Relaxed structures: RuNiGe4

In RuNiGe4, every Ru atom was replaced by Co, Mo or Pd. Each began in the structure of RuNiGe4, and the atoms and the lattice relaxed within its symmetry.

RuNiGe4 (R-3m), relaxed in WC (SIESTA):
{"group": "R-3m", "cell": {"a": 4.079, "c": 20.347}, "sites": [["Ge", "6c", 0, 0, 0.1263], ["Ge", "6c", 0, 0, 0.379], ["Ni", "3b", 0, 0, 0.5], ["Ru", "3a", 0, 0, 0]]}

CoNiGe4 (R-3m), relaxed in r2SCAN (VASP):
{"group": "R-3m", "cell": {"a": 3.977, "c": 19.504}, "sites": [["Co", "3a", 0, 0, 0], ["Ge", "6c", 0, 0, 0.1234], ["Ge", "6c", 0, 0, 0.3734], ["Ni", "3b", 0, 0, 0.5]]}

CoNiGe4 (R-3m), relaxed in WC (SIESTA):
{"group": "R-3m", "cell": {"a": 3.998, "c": 19.615}, "sites": [["Co", "3a", 0, 0, 0], ["Ge", "6c", 0, 0, 0.1232], ["Ge", "6c", 0, 0, 0.3735], ["Ni", "3b", 0, 0, 0.5]]}

MoNiGe4 (R-3m), unstable to distortion according to a learned potential, relaxed in PBEsol (VASP):
{"group": "R-3m", "cell": {"a": 3.867, "c": 22.58}, "sites": [["Ge", "6c", 0, 0, 0.1236], ["Ge", "6c", 0, 0, 0.3916], ["Mo", "3a", 0, 0, 0], ["Ni", "3b", 0, 0, 0.5]]}

MoNiGe4 (R-3m), unstable to distortion according to a learned potential, relaxed in WC (SIESTA):
{"group": "R-3m", "cell": {"a": 3.892, "c": 22.751}, "sites": [["Ge", "6c", 0, 0, 0.1237], ["Ge", "6c", 0, 0, 0.3914], ["Mo", "3a", 0, 0, 0], ["Ni", "3b", 0, 0, 0.5]]}

PdNiGe4 (R-3m), relaxed in PBEsol (VASP):
{"group": "R-3m", "cell": {"a": 4.096, "c": 20.503}, "sites": [["Ge", "6c", 0, 0, 0.1282], ["Ge", "6c", 0, 0, 0.3814], ["Ni", "3b", 0, 0, 0.5], ["Pd", "3a", 0, 0, 0]]}

PdNiGe4 (R-3m), relaxed in WC (SIESTA):
{"group": "R-3m", "cell": {"a": 4.11, "c": 20.766}, "sites": [["Ge", "6c", 0, 0, 0.128], ["Ge", "6c", 0, 0, 0.3822], ["Ni", "3b", 0, 0, 0.5], ["Pd", "3a", 0, 0, 0]]}

CoNiGe4 (R-3m), held on the lattice of RuNiGe4, relaxed in r2SCAN (VASP):
{"group": "R-3m", "cell": {"a": 4.067, "c": 20.157}, "sites": [["Co", "3a", 0, 0, 0], ["Ge", "6c", 0, 0, 0.1227], ["Ge", "6c", 0, 0, 0.3736], ["Ni", "3b", 0, 0, 0.5]]}

CoNiGe4 (R-3m), held on the lattice of RuNiGe4, relaxed in PBEsol (VASP):
{"group": "R-3m", "cell": {"a": 4.057, "c": 20.118}, "sites": [["Co", "3a", 0, 0, 0], ["Ge", "6c", 0, 0, 0.1228], ["Ge", "6c", 0, 0, 0.3735], ["Ni", "3b", 0, 0, 0.5]]}

CoNiGe4 (R-3m), held on the lattice of RuNiGe4, relaxed in WC (SIESTA):
{"group": "R-3m", "cell": {"a": 4.08, "c": 20.338}, "sites": [["Co", "3a", 0, 0, 0], ["Ge", "6c", 0, 0, 0.1226], ["Ge", "6c", 0, 0, 0.3737], ["Ni", "3b", 0, 0, 0.5]]}
